Computed properties of NbMo3C2N2 (P-3m1)

The starting structure is that of MoN (P6_3/mmc), with 1/4 of the Mo replaced by Nb and 1/2 of the N replaced by C in one ordered arrangement.

How was it computed?
The geometry is from PBEsol (our DFT code, 420 eV cutoff) under symmetry constraints. Single-point runs followed with the hybrid HSE06 (our DFT code). Values from the machine-learned potential MACE-MPA-0 and r2SCAN (our DFT code) follow a separate relaxation.

Computing times, on virtual CPUs of a shared AMD EPYC server
Method | k-points | One run
PBEsol (our DFT code) | 16×16×4 | 33 s on 1 CPU
r2SCAN (our DFT code) | 16×16×4 | 54 s on 1 CPU
mBEEF (VASP) | 16×16×4 | not given
HSE06 (our DFT code) | 13×13×3 | 52 s on 4 CPUs
RPA@r2SCAN (VASP) | n/a | not given
MACE-MPA-0 | n/a | under 1 s on 1 CPU
One run is the wall time to compute the 8-atom cell from scratch, at fixed geometry with those k-points, plus any analysis of its bands, orbitals and charges, which differs between methods. The RPA's time for a cell covers about twenty starts of its program, on the primitive cell and several k-meshes, which count as one run.

The formation energy's elemental references include diamond-cubic C. HSE06 tends to make a metal's bands too wide and its moments too large, so a GGA is often nearer to measurement. The density of states is a broadened average over interpolated bands, and can be 20% or more from the value at the Fermi level itself.

What does the calculation predict?
Property | PBEsol | HSE06 | MACE-MPA-0 | r2SCAN
Formation energy (eV/atom) | −0.468 | n/a | −0.197 | −0.428
Volume per atom (Å³) | 10.25 | n/a | 10.55 | 10.44
Bulk modulus (GPa) | 358 | n/a | 355 | n/a
Density of states at E_F (states/eV per atom) | 0.28 | 0.19 | n/a | 0.27
Shear modulus (GPa) | 238 | n/a | 118 | n/a
Debye temperature from elasticity (K) | 792 | n/a | 568 | n/a
Highest phonon at Γ (cm⁻¹) | 711 | n/a | 555 | n/a

It has no band gap in PBEsol, and the states at the Fermi level are mainly Mo d and Nb d. It has none in HSE06 either.

What is known of its stability?
At 0 K, MACE-MPA-0 finds it unstable, with imaginary vibration in a supercell of 32 atoms (down to 81i cm⁻¹). The RPA's numerical error is about 5 meV per atom in a crystal with a clear gap and 15 in one without, or at times three times that, so it doesn't resolve smaller differences. In RPA@r2SCAN (VASP), at the PBEsol geometry and so with some strain energy, this crystal's formation energy from the elements is −0.364 eV/atom.

Where are the atoms?
The crystal is trigonal (P-3m1). Its primitive cell in extended XYZ format, in Å:
8
Lattice="2.8829 0 0 -1.4414 2.4966 0 0 0 11.3874" pbc="T T T"
C 1.441 0.832 9.839
C 0 1.664 1.548
N 0 1.664 4.269
N 1.441 0.832 7.119
Nb 0 0 0
Mo 0 0 2.889
Mo 0 0 8.499
Mo 0 0 5.694